Trigonal ZnLaPt2Al2 from first principles

This crystal was built from MgLaPt2Al2 (P-3m1) by replacing Mg by Zn.

How was it computed?
Our DFT code relaxed the cell in r2SCAN, with our DFT code's soft PAW datasets, plane waves to 500 eV, Gaussian smearing of 0.1 eV. A copy was also relaxed with the hybrid HSE06 (our DFT code), PBEsol (our DFT code) and the machine-learned potential SevenNet-l3i5.

Computing times, on virtual CPUs of a shared AMD EPYC server
Method | k-points | One run
r2SCAN (our DFT code) | 10×10×5 | 39 s on 1 CPU
PBEsol (our DFT code) | 10×10×5 | 28 s on 1 CPU
r2SCAN+SOC (our DFT code) | 10×10×5 | 62 s on 1 CPU
mBEEF (VASP) | 10×10×5 | not given
HSE06 (our DFT code) | 8×8×4 | 30 s on 4 CPUs
SevenNet-l3i5 | n/a | under 1 s on 1 CPU
One run is the wall time to compute the 6-atom cell from scratch, at fixed geometry with those k-points, plus any analysis of its bands, orbitals and charges, which differs between methods.

HSE06 tends to make a metal's bands too wide and its moments too large, so a GGA is often nearer to measurement. The density of states is a broadened average over interpolated bands, and can be 20% or more from the value at the Fermi level itself.

Where are the atoms?
{"space_group": "P-3m1 (No. 164)", "abc_angstrom": [4.309, 4.309, 7.098], "angles": [90, 90, 120], "sites": [["Zn", "1b", 0, 0, 0.5], ["Al", "2d", 0.6667, 0.3333, 0.3386], ["La", "1a", 0, 0, 0], ["Pt", "2d", 0.3333, 0.6667, 0.2946]]}

What is known of its stability?
At 0 K, r2SCAN finds no imaginary vibration at the zone centre.

What does the calculation predict?
Formation energy (eV/atom): r2SCAN gives −0.987, HSE06 gives −1.033, PBEsol gives −0.879, SevenNet-l3i5 gives −0.929
Volume per atom (Å³): r2SCAN gives 19.02, HSE06 gives 19.05, PBEsol gives 18.57, SevenNet-l3i5 gives 19.04
Bulk modulus (GPa): HSE06 gives 111, PBEsol gives 113, SevenNet-l3i5 gives 106
Density of states at E_F (states/eV per atom): r2SCAN gives 0.39, HSE06 gives 0.35, PBEsol gives 0.50
Shear modulus (GPa): PBEsol gives 33, SevenNet-l3i5 gives 17
Debye temperature from elasticity (K): PBEsol gives 233, SevenNet-l3i5 gives 172
Highest phonon at Γ (cm⁻¹): r2SCAN gives 318, HSE06 gives 315, PBEsol gives 317, SevenNet-l3i5 gives 275

It has no band gap in r2SCAN, and the states at the Fermi level are mainly Al p and La d. It has none in HSE06 either.